Tetragonal HfZr2TaN4 from first principles

This crystal was modelled from HfZr2VN4 (P4mm; itself made from HfN by substitution) by replacing V by Ta.

How was it computed?
Structure relaxed by PBE in the program VASP. Relaxed separately: the machine-learned potential MACE-MPA-0.

Computing times, on virtual CPUs of a shared server
Method | k-points | One run
PBE (VASP) | 12×12×4 | 3.4 min on 1 CPU
LAK (VASP) | 12×12×4 | 3.5 min on 4 CPUs
MACE-MPA-0 | n/a | under 1 s on 1 CPU
One run is the wall time to compute the 8-atom cell from scratch, at fixed geometry with those k-points, plus any analysis of its bands, orbitals and charges, which differs between methods.

A machine-learned potential finds that this structure, once disturbed, distorts and gains at least 6 meV per atom. The density of states is a broadened average over interpolated bands, and can be 20% or more from the value at the Fermi level itself.

What does the calculation predict?
Property | PBE | MACE-MPA-0
Formation energy (eV/atom) | −1.528 | −1.555
Volume per atom (Å³) | 11.66 | 11.78
Bulk modulus (GPa) | n/a | 280
Density of states at E_F (states/eV per atom) | 0.34 | n/a

It has no band gap in PBE, and the states at the Fermi level are mainly Zr d and Ta d.

What is known of its stability?
At 0 K, MACE-MPA-0 finds it unstable, with imaginary vibration in a supercell of 32 atoms (down to 68i cm⁻¹).

Where are the atoms?
The crystal is tetragonal (P4mm). Its primitive cell in fractional coordinates:
a, b, c = 3.206, 3.206, 9.069 Å; α, β, γ = 90°, 90°, 90°
N 0 0 0.253
N 0.5 0.5 0.4962
N 0 0 0.7471
N 0.5 0.5 0.0033
Ta 0.5 0.5 0.248
Zr 0 0 0.0041
Zr 0.5 0.5 0.7513
Hf 0 0 0.497